Trigonal CoRh2SeS3 from first principles

CoRh2SeS3 was modelled from CoRh2S4 (Fd-3m) by replacing 25% of the S by Se in an ordered pattern.

How was it computed?
We optimised the atoms and lattice with plane-wave r2SCAN in our DFT code, keeping the symmetry. We then ran the hybrid HSE06 (our DFT code) on the result. For comparison we relaxed it with PBEsol (our DFT code).

Computing times, on virtual CPUs of a shared Intel Xeon server
Method | k-points | One run
r2SCAN (our DFT code) | 6×6×6 | 4.3 min on 4 CPUs
r2SCAN (VASP) | 6×6×6 | not given
PBEsol (our DFT code) | 6×6×6 | 3.2 min on 1 CPU
r2SCAN (our DFT code, second run) | 6×6×6 | 5.1 min on 1 CPU
HSE06 (our DFT code) | 6×6×6 | 10 min on 12 CPUs
HSE03 (our DFT code) | 6×6×6 | 9.1 min on 12 CPUs
PBEsol+DMFT (w2dynamics) | 6×6×6 | not given
One run is the wall time to compute the 14-atom cell from scratch, at fixed geometry with those k-points, plus any analysis of its bands, orbitals and charges, which differs between methods. DMFT's k-points and times are for primitive cells, which can have fewer atoms, and one run covers its bands and all the iterations of its loop.

The properties listed below are for a state with no moment on Co. The formation energy's elemental references include the S8 molecule. HSE06 tends to make a metal's bands too wide and its moments too large, so a GGA is often nearer to measurement. The density of states is a broadened average over interpolated bands, and can be 20% or more from the value at the Fermi level itself.

Where are the atoms?
The crystal is trigonal (R-3m). Its primitive cell in extended XYZ format, in Å:
14
Lattice="0 4.8498 4.8498 4.8498 0 4.8498 4.88 4.88 -0.0302" pbc="T T T"
S 8.567 8.567 8.495
S 3.595 3.595 3.592
S 3.595 6.108 6.105
S 8.567 6.054 5.982
S 6.108 3.595 6.105
S 6.054 8.567 5.982
Se 6.108 6.108 8.441
Se 6.054 6.054 3.646
Co 7.392 7.392 7.157
Co 4.77 4.77 4.929
Rh 1.216 1.216 1.209
Rh 1.216 3.641 3.634
Rh 3.656 3.656 1.194
Rh 3.641 1.216 3.634

What does the calculation predict?
Property | r2SCAN | HSE06 | PBEsol
Formation energy (eV/atom) | −0.506 | n/a | −0.505
Volume per atom (Å³) | 16.45 | n/a | 15.99
Bulk modulus (GPa) | n/a | n/a | 150
Density of states within 0.4 eV of E_F (states/eV per atom) | 0.61 | 0.47 | 0.58
Shear modulus (GPa) | n/a | n/a | 48

It has no band gap in r2SCAN, and the states at the Fermi level are mainly Co d and Rh d. It has none in HSE06 or HSE03 either. The machine-learned potential SevenNet-0 disagrees on the shear modulus, giving 23 GPa. Dynamical mean-field theory (PBEsol+DMFT in w2dynamics; U = 7.3 eV and J = 0.88 eV on Co d; U = 4.5 eV and J = 0.67 eV on Rh d; a static U of 3 eV on S p and 3 eV on Se p) describes the paramagnet at 600 K. Such results depend on U and J, and some true Mott insulators stay metals. The paramagnet is a Fermi liquid. It has a mass enhancement of 1.4 and no large unscreened d moment.

What is known of its stability?
At 0 K, PBEsol finds it unstable, with imaginary vibration at the zone centre (down to 74i cm⁻¹).